Relaxed structures: Nb3WO8

Hydrostatic pressure was applied to Nb3WO8. The atoms and the lattice relaxed at each pressure.

Nb3WO8 (P2/m), unstable to distortion according to a learned potential, relaxed in PBE (VASP):
{"group": "P2/m", "cell": {"a": 4.983, "b": 2.849, "c": 9.978, "beta": 90.25}, "sites": [["Nb", "1c", 0, 0, 0.5], ["Nb", "2n", 0.4978, 0.5, 0.2502], ["O", "2m", 0.2821, 0, 0.1398], ["O", "2m", 0.2832, 0, 0.6451], ["O", "2n", 0.2114, 0.5, 0.8962], ["O", "2n", 0.2144, 0.5, 0.3927], ["W", "1a", 0, 0, 0]]}

Nb3WO8 (P2/m), at 5 GPa, relaxed in PBE (VASP):
{"group": "P2/m", "cell": {"a": 4.953, "b": 2.828, "c": 9.921, "beta": 90.22}, "sites": [["Nb", "1c", 0, 0, 0.5], ["Nb", "2n", 0.4981, 0.5, 0.2502], ["O", "2m", 0.282, 0, 0.6449], ["O", "2m", 0.2823, 0, 0.1396], ["O", "2n", 0.2122, 0.5, 0.8957], ["O", "2n", 0.2154, 0.5, 0.3926], ["W", "1a", 0, 0, 0]]}

Nb3WO8 (P2/m), at 10 GPa, relaxed in PBE (VASP):
{"group": "P2/m", "cell": {"a": 4.923, "b": 2.807, "c": 9.875, "beta": 90.21}, "sites": [["Nb", "1c", 0, 0, 0.5], ["Nb", "2n", 0.4985, 0.5, 0.2502], ["O", "2m", 0.2797, 0, 0.6454], ["O", "2m", 0.2817, 0, 0.1399], ["O", "2n", 0.2135, 0.5, 0.8957], ["O", "2n", 0.2173, 0.5, 0.3931], ["W", "1a", 0, 0, 0]]}

Nb3WO8 (P2/m), at 20 GPa, relaxed in PBE (VASP):
{"group": "P2/m", "cell": {"a": 4.7, "b": 2.767, "c": 9.941, "beta": 90.18}, "sites": [["Nb", "1c", 0, 0, 0.5], ["Nb", "2n", 0.4999, 0.5, 0.7484], ["O", "2m", 0.2353, 0, 0.6636], ["O", "2m", 0.2489, 0, 0.1555], ["O", "2n", 0.2493, 0.5, 0.9108], ["O", "2n", 0.2604, 0.5, 0.4122], ["W", "1a", 0, 0, 0]]}
